Relaxed structures: BaZn2AlSn

In BaZn2AlSn, one Al atom in 5 was replaced by Ga or In. All runs used one cell of 25 atoms, in which the atoms and the lattice relaxed.

BaZn2AlSn (I4mm), relaxed in PBEsol:
{"group": "I4mm", "cell": {"a": 4.583, "c": 11.084}, "sites": [["Al", "2a", 0, 0, 0.376], ["Ba", "2a", 0, 0, 0.9987], ["Sn", "2a", 0, 0, 0.6256], ["Zn", "4b", 0, 0.5, 0.2632]]}

BaZn2AlSn (I4mm), relaxed in HSE06:
{"group": "I4mm", "cell": {"a": 4.64, "c": 11.336}, "sites": [["Al", "2a", 0, 0, 0.3791], ["Ba", "2a", 0, 0, 0.9987], ["Sn", "2a", 0, 0, 0.6242], ["Zn", "4b", 0, 0.5, 0.2623]]}

Ga substituting for Al in BaZn2AlSn (I4mm), 1 in 5, relaxed in r2SCAN:
{"group": "I4", "cell": {"a": 10.36, "c": 11.203}, "sites": [["Al", "8c", 0.1004, 0.6999, 0.6756], ["Ba", "2a", 0, 0, 0.7986], ["Ba", "8c", 0.0995, 0.7011, 0.2991], ["Ga", "2a", 0, 0, 0.1763], ["Sn", "2a", 0, 0, 0.426], ["Sn", "8c", 0.0998, 0.7002, 0.9256], ["Zn", "4b", 0, 0.5, 0.0632], ["Zn", "8c", 0.0993, 0.1983, 0.0631], ["Zn", "8c", 0.0998, 0.2006, 0.5632]]}

Ga substituting for Al in BaZn2AlSn (I4mm), 1 in 5, relaxed in PBEsol:
{"group": "I4", "cell": {"a": 10.238, "c": 11.074}, "sites": [["Al", "8c", 0.1008, 0.6998, 0.6757], ["Ba", "2a", 0, 0, 0.798], ["Ba", "8c", 0.0996, 0.7008, 0.2987], ["Ga", "2a", 0, 0, 0.177], ["Sn", "2a", 0, 0, 0.4258], ["Sn", "8c", 0.0998, 0.7002, 0.9255], ["Zn", "4b", 0, 0.5, 0.0633], ["Zn", "8c", 0.099, 0.1977, 0.0634], ["Zn", "8c", 0.0996, 0.2006, 0.5632]]}

Ga substituting for Al in BaZn2AlSn (I4mm), 1 in 5, relaxed in HSE06:
{"group": "I4", "cell": {"a": 10.371, "c": 11.329}, "sites": [["Al", "8c", 0.1002, 0.7, 0.679], ["Ba", "2a", 0, 0, 0.7985], ["Ba", "8c", 0.0996, 0.7008, 0.2987], ["Ga", "2a", 0, 0, 0.179], ["Sn", "2a", 0, 0, 0.4241], ["Sn", "8c", 0.0999, 0.7001, 0.9242], ["Zn", "4b", 0, 0.5, 0.0625], ["Zn", "8c", 0.0995, 0.1988, 0.0624], ["Zn", "8c", 0.0998, 0.2003, 0.5624]]}

In substituting for Al in BaZn2AlSn (I4mm), 1 in 5, relaxed in r2SCAN:
{"group": "I4", "cell": {"a": 10.411, "c": 11.271}, "sites": [["Al", "8c", 0.0948, 0.7007, 0.6783], ["Ba", "2a", 0, 0, 0.8035], ["Ba", "8c", 0.1003, 0.7015, 0.2986], ["In", "2a", 0, 0, 0.1666], ["Sn", "2a", 0, 0, 0.4317], ["Sn", "8c", 0.099, 0.6986, 0.9257], ["Zn", "4b", 0, 0.5, 0.0643], ["Zn", "8c", 0.1032, 0.2, 0.5653], ["Zn", "8c", 0.1081, 0.2138, 0.0578]]}

In substituting for Al in BaZn2AlSn (I4mm), 1 in 5, relaxed in PBEsol:
{"group": "I4", "cell": {"a": 10.288, "c": 11.144}, "sites": [["Al", "8c", 0.0943, 0.7009, 0.6788], ["Ba", "2a", 0, 0, 0.8035], ["Ba", "8c", 0.1004, 0.7012, 0.2981], ["In", "2a", 0, 0, 0.1663], ["Sn", "2a", 0, 0, 0.4304], ["Sn", "8c", 0.0993, 0.6984, 0.9259], ["Zn", "4b", 0, 0.5, 0.0644], ["Zn", "8c", 0.1032, 0.1994, 0.5651], ["Zn", "8c", 0.1079, 0.2137, 0.0581]]}

In substituting for Al in BaZn2AlSn (I4mm), 1 in 5, relaxed in HSE06:
{"group": "I4", "cell": {"a": 10.418, "c": 11.403}, "sites": [["Al", "8c", 0.0956, 0.7005, 0.6815], ["Ba", "2a", 0, 0, 0.8034], ["Ba", "8c", 0.1005, 0.7008, 0.2984], ["In", "2a", 0, 0, 0.1701], ["Sn", "2a", 0, 0, 0.4294], ["Sn", "8c", 0.0994, 0.6985, 0.9243], ["Zn", "4b", 0, 0.5, 0.0635], ["Zn", "8c", 0.1022, 0.1997, 0.5645], ["Zn", "8c", 0.1074, 0.2128, 0.0572]]}
